Relaxed structures: NiO

In NiO, one O atom in 16 was replaced by H, C or Br. All runs used one cell of 32 atoms, in which the atoms and the lattice relaxed.

NiO (Fm-3m), spin-polarized, not the ground state, relaxed in r2SCAN:
{"group": "Fm-3m", "cell": {"a": 4.189}, "sites": [["Ni", "4a", 0, 0, 0], ["O", "4b", 0, 0, 0.5]]}

NiO (Fm-3m), spin-polarized, not the ground state, relaxed in r2SCANh:
{"group": "Fm-3m", "cell": {"a": 4.181}, "sites": [["Ni", "4a", 0, 0, 0], ["O", "4b", 0, 0, 0.5]]}

NiO (Fm-3m), spin-polarized, not the ground state, relaxed in HSE06:
{"group": "Fm-3m", "cell": {"a": 4.193}, "sites": [["Ni", "4a", 0, 0, 0], ["O", "4b", 0, 0, 0.5]]}

H substituting for O in NiO (Fm-3m), 1 in 16, spin-polarized, not the ground state, relaxed in r2SCAN:
{"group": "Im-3m", "cell": {"a": 8.353}, "sites": [["H", "2a", 0, 0, 0], ["Ni", "8c", 0.25, 0.25, 0.25], ["Ni", "12d", 0, 0.25, 0.5], ["Ni", "12e", 0, 0, 0.2453], ["O", "6b", 0, 0, 0.5], ["O", "24h", 0, 0.2489, 0.2489]]}

H substituting for O in NiO (Fm-3m), 1 in 16, spin-polarized, not the ground state, relaxed in PBEsol (doubtful):
{"group": "Im-3m", "cell": {"a": 8.186}, "sites": [["H", "2a", 0, 0, 0], ["Ni", "8c", 0.25, 0.25, 0.25], ["Ni", "12d", 0, 0.25, 0.5], ["Ni", "12e", 0, 0, 0.2333], ["O", "6b", 0, 0, 0.5], ["O", "24h", 0, 0.2474, 0.2474]]}

H substituting for O in NiO (Fm-3m), 1 in 16, spin-polarized, not the ground state, relaxed in r2SCAN+rVV10:
{"group": "Im-3m", "cell": {"a": 8.326}, "sites": [["H", "2a", 0, 0, 0], ["Ni", "8c", 0.25, 0.25, 0.25], ["Ni", "12d", 0, 0.25, 0.5], ["Ni", "12e", 0, 0, 0.2449], ["O", "6b", 0, 0, 0.5], ["O", "24h", 0, 0.249, 0.249]]}

C substituting for O in NiO (Fm-3m), 1 in 16, spin-polarized, not the ground state, relaxed in r2SCAN:
{"group": "Im-3m", "cell": {"a": 8.344}, "sites": [["C", "2a", 0, 0, 0], ["Ni", "8c", 0.25, 0.25, 0.25], ["Ni", "12d", 0, 0.25, 0.5], ["Ni", "12e", 0, 0, 0.2402], ["O", "6b", 0, 0, 0.5], ["O", "24h", 0, 0.2499, 0.2499]]}

C substituting for O in NiO (Fm-3m), 1 in 16, spin-polarized, not the ground state, relaxed in PBEsol (doubtful):
{"group": "Im-3m", "cell": {"a": 8.212}, "sites": [["C", "2a", 0, 0, 0], ["Ni", "8c", 0.25, 0.25, 0.25], ["Ni", "12d", 0, 0.25, 0.5], ["Ni", "12e", 0, 0, 0.2298], ["O", "6b", 0, 0, 0.5], ["O", "24h", 0, 0.2511, 0.2511]]}

C substituting for O in NiO (Fm-3m), 1 in 16, spin-polarized, not the ground state, relaxed in r2SCAN+rVV10:
{"group": "Im-3m", "cell": {"a": 8.319}, "sites": [["C", "2a", 0, 0, 0], ["Ni", "8c", 0.25, 0.25, 0.25], ["Ni", "12d", 0, 0.25, 0.5], ["Ni", "12e", 0, 0, 0.2404], ["O", "6b", 0, 0, 0.5], ["O", "24h", 0, 0.2499, 0.2499]]}

Br substituting for O in NiO (Fm-3m), 1 in 16, spin-polarized, not the ground state, relaxed in r2SCAN:
{"group": "Im-3m", "cell": {"a": 8.527}, "sites": [["Br", "2a", 0, 0, 0], ["Ni", "8c", 0.25, 0.25, 0.25], ["Ni", "12d", 0, 0.25, 0.5], ["Ni", "12e", 0, 0, 0.2718], ["O", "6b", 0, 0, 0.5], ["O", "24h", 0, 0.2534, 0.2534]]}

Br substituting for O in NiO (Fm-3m), 1 in 16, spin-polarized, not the ground state, relaxed in PBEsol (doubtful):
{"group": "Im-3m", "cell": {"a": 8.388}, "sites": [["Br", "2a", 0, 0, 0], ["Ni", "8c", 0.25, 0.25, 0.25], ["Ni", "12d", 0, 0.25, 0.5], ["Ni", "12e", 0, 0, 0.27], ["O", "6b", 0, 0, 0.5], ["O", "24h", 0, 0.2534, 0.2534]]}

Br substituting for O in NiO (Fm-3m), 1 in 16, spin-polarized, not the ground state, relaxed in r2SCAN+rVV10:
{"group": "Im-3m", "cell": {"a": 8.499}, "sites": [["Br", "2a", 0, 0, 0], ["Ni", "8c", 0.25, 0.25, 0.25], ["Ni", "12d", 0, 0.25, 0.5], ["Ni", "12e", 0, 0, 0.2717], ["O", "6b", 0, 0, 0.5], ["O", "24h", 0, 0.2533, 0.2533]]}
